NbWMo2S8 (P3m1)

The starting structure is that of MoS2 (P6_3/mmc), with 1/4 of the Mo replaced by Nb and 1/4 of the Mo replaced by W in one ordered arrangement.

Method
We optimised the atoms and lattice with plane-wave PBE+D3(BJ) in VASP, keeping the symmetry.

Computing times, on virtual CPUs of a shared server
Method | k-points | One run
PBE+D3(BJ) (VASP) | 11×11×1 | 5.7 min on 2 CPUs
One run is the wall time to compute the 12-atom cell from scratch, at fixed geometry with those k-points, plus any analysis of its bands, orbitals and charges, which differs between methods.

The density of states is a broadened average over interpolated bands, and can be 20% or more from the value at the Fermi level itself. The orbitals' densities at the program's own Fermi level add up to more than the PBE+D3(BJ) density of states. Two such values in three are over 10% too low, and some by half. The formation energy's elemental references include the S8 molecule. The k-mesh alone can make changes of about 3% in the density of states, so its trend here is hardly resolved.

Structure
The crystal is trigonal (P3m1). Its primitive cell in fractional coordinates:
a, b, c = 3.187, 3.187, 24.011 Å; α, β, γ = 90°, 90°, 120°
S 0.3333 0.6667 0.6902
S 0.6667 0.3333 0.8108
S 0.3333 0.6667 0.5601
S 0.6667 0.3333 0.94
S 0.3333 0.6667 0.1895
S 0.6667 0.3333 0.3078
S 0.3333 0.6667 0.0603
S 0.6667 0.3333 0.4414
Nb 0.3333 0.6667 0.3746
Mo 0.3333 0.6667 0.8754
Mo 0.6667 0.3333 0.1249
W 0.6667 0.3333 0.6251

Properties
Formation energy (eV/atom): PBE+D3(BJ) gives −1.021
Volume per atom (Å³): PBE+D3(BJ) gives 17.60
Density of states within 0.4 eV of E_F (states/eV per atom): PBE+D3(BJ) gives 0.19

It has no band gap in PBE+D3(BJ), and the states at the Fermi level are mainly Nb d and S p.